Relaxed structures: W

In pure W, one W atom in 32 was replaced by Cd, Sb or Ta. All runs used one cell of 32 atoms, in which the atoms and the lattice relaxed.

W (Im-3m), relaxed in r2SCAN+rVV10:
{"group": "Im-3m", "cell": {"a": 3.163}, "sites": [["W", "2a", 0, 0, 0]]}

Cd substituting for W in W (Im-3m), 1 in 32, relaxed in r2SCAN:
{"group": "Fm-3m", "cell": {"a": 12.699}, "sites": [["Cd", "4a", 0, 0, 0], ["W", "4b", 0, 0, 0.5], ["W", "8c", 0.25, 0.25, 0.25], ["W", "24d", 0, 0.25, 0.25], ["W", "24e", 0, 0, 0.2484], ["W", "32f", 0.1242, 0.1242, 0.3758], ["W", "32f", 0.1277, 0.1277, 0.1277]]}

Cd substituting for W in W (Im-3m), 1 in 32, relaxed in PBEsol:
{"group": "Fm-3m", "cell": {"a": 12.637}, "sites": [["Cd", "4a", 0, 0, 0], ["W", "4b", 0, 0, 0.5], ["W", "8c", 0.25, 0.25, 0.25], ["W", "24d", 0, 0.25, 0.25], ["W", "24e", 0, 0, 0.2486], ["W", "32f", 0.1243, 0.1243, 0.3757], ["W", "32f", 0.1277, 0.1277, 0.1277]]}

Cd substituting for W in W (Im-3m), 1 in 32, relaxed in r2SCAN+rVV10:
{"group": "Fm-3m", "cell": {"a": 12.668}, "sites": [["Cd", "4a", 0, 0, 0], ["W", "4b", 0, 0, 0.5], ["W", "8c", 0.25, 0.25, 0.25], ["W", "24d", 0, 0.25, 0.25], ["W", "24e", 0, 0, 0.2484], ["W", "32f", 0.1242, 0.1242, 0.3758], ["W", "32f", 0.1276, 0.1276, 0.1276]]}

Sb substituting for W in W (Im-3m), 1 in 32, relaxed in r2SCAN:
{"group": "Fm-3m", "cell": {"a": 12.704}, "sites": [["Sb", "4a", 0, 0, 0], ["W", "4b", 0, 0, 0.5], ["W", "8c", 0.25, 0.25, 0.25], ["W", "24d", 0, 0.25, 0.25], ["W", "24e", 0, 0, 0.2503], ["W", "32f", 0.1243, 0.1243, 0.3757], ["W", "32f", 0.1277, 0.1277, 0.1277]]}

Sb substituting for W in W (Im-3m), 1 in 32, relaxed in PBEsol:
{"group": "Fm-3m", "cell": {"a": 12.648}, "sites": [["Sb", "4a", 0, 0, 0], ["W", "4b", 0, 0, 0.5], ["W", "8c", 0.25, 0.25, 0.25], ["W", "24d", 0, 0.25, 0.25], ["W", "24e", 0, 0, 0.2505], ["W", "32f", 0.1243, 0.1243, 0.3757], ["W", "32f", 0.1276, 0.1276, 0.1276]]}

Sb substituting for W in W (Im-3m), 1 in 32, relaxed in r2SCAN+rVV10:
{"group": "Fm-3m", "cell": {"a": 12.675}, "sites": [["Sb", "4a", 0, 0, 0], ["W", "4b", 0, 0, 0.5], ["W", "8c", 0.25, 0.25, 0.25], ["W", "24d", 0, 0.25, 0.25], ["W", "24e", 0, 0, 0.2502], ["W", "32f", 0.1243, 0.1243, 0.3757], ["W", "32f", 0.1276, 0.1276, 0.1276]]}

Ta substituting for W in W (Im-3m), 1 in 32, relaxed in r2SCAN:
{"group": "Fm-3m", "cell": {"a": 12.696}, "sites": [["Ta", "4a", 0, 0, 0], ["W", "4b", 0, 0, 0.5], ["W", "8c", 0.25, 0.25, 0.25], ["W", "24d", 0, 0.25, 0.25], ["W", "24e", 0, 0, 0.2502], ["W", "32f", 0.1248, 0.1248, 0.3752], ["W", "32f", 0.1258, 0.1258, 0.1258]]}

Ta substituting for W in W (Im-3m), 1 in 32, relaxed in PBEsol:
{"group": "Fm-3m", "cell": {"a": 12.631}, "sites": [["Ta", "4a", 0, 0, 0], ["W", "4b", 0, 0, 0.5], ["W", "8c", 0.25, 0.25, 0.25], ["W", "24d", 0, 0.25, 0.25], ["W", "24e", 0, 0, 0.2503], ["W", "32f", 0.1248, 0.1248, 0.3752], ["W", "32f", 0.1257, 0.1257, 0.1257]]}

Ta substituting for W in W (Im-3m), 1 in 32, relaxed in r2SCAN+rVV10:
{"group": "Fm-3m", "cell": {"a": 12.667}, "sites": [["Ta", "4a", 0, 0, 0], ["W", "4b", 0, 0, 0.5], ["W", "8c", 0.25, 0.25, 0.25], ["W", "24d", 0, 0.25, 0.25], ["W", "24e", 0, 0, 0.2502], ["W", "32f", 0.1248, 0.1248, 0.3752], ["W", "32f", 0.1258, 0.1258, 0.1258]]}
